Relaxed structures: Pd2AuBi4

Hydrostatic pressure was applied to Pd2AuBi4. The atoms and the lattice relaxed at each pressure.

Pd2AuBi4 (R-3m), relaxed in PBEsol (GPAW):
{"group": "R-3m", "cell": {"a": 4.569, "c": 28.389}, "sites": [["Au", "3a", 0, 0, 0], ["Bi", "6c", 0, 0, 0.2026], ["Bi", "6c", 0, 0, 0.3833], ["Pd", "6c", 0, 0, 0.0974]]}

Pd2AuBi4 (R-3m), at 1 GPa, relaxed in r2SCAN (VASP):
{"group": "R-3m", "cell": {"a": 4.586, "c": 28.634}, "sites": [["Au", "3a", 0, 0, 0], ["Bi", "6c", 0, 0, 0.2027], ["Bi", "6c", 0, 0, 0.3837], ["Pd", "6c", 0, 0, 0.097]]}

Pd2AuBi4 (R-3m), at 1 GPa, relaxed in PBEsol (GPAW):
{"group": "R-3m", "cell": {"a": 4.553, "c": 28.282}, "sites": [["Au", "3a", 0, 0, 0], ["Bi", "6c", 0, 0, 0.2026], ["Bi", "6c", 0, 0, 0.3832], ["Pd", "6c", 0, 0, 0.0974]]}

Pd2AuBi4 (R-3m), at 2 GPa, relaxed in r2SCAN (VASP):
{"group": "R-3m", "cell": {"a": 4.571, "c": 28.519}, "sites": [["Au", "3a", 0, 0, 0], ["Bi", "6c", 0, 0, 0.2026], ["Bi", "6c", 0, 0, 0.3836], ["Pd", "6c", 0, 0, 0.0971]]}

Pd2AuBi4 (R-3m), at 2 GPa, relaxed in PBEsol (GPAW):
{"group": "R-3m", "cell": {"a": 4.538, "c": 28.181}, "sites": [["Au", "3a", 0, 0, 0], ["Bi", "6c", 0, 0, 0.2025], ["Bi", "6c", 0, 0, 0.3831], ["Pd", "6c", 0, 0, 0.0975]]}

Pd2AuBi4 (R-3m), at 3 GPa, relaxed in r2SCAN (VASP):
{"group": "R-3m", "cell": {"a": 4.556, "c": 28.413}, "sites": [["Au", "3a", 0, 0, 0], ["Bi", "6c", 0, 0, 0.2026], ["Bi", "6c", 0, 0, 0.3834], ["Pd", "6c", 0, 0, 0.0972]]}

Pd2AuBi4 (R-3m), at 3 GPa, relaxed in PBEsol (GPAW):
{"group": "R-3m", "cell": {"a": 4.524, "c": 28.087}, "sites": [["Au", "3a", 0, 0, 0], ["Bi", "6c", 0, 0, 0.2025], ["Bi", "6c", 0, 0, 0.383], ["Pd", "6c", 0, 0, 0.0975]]}
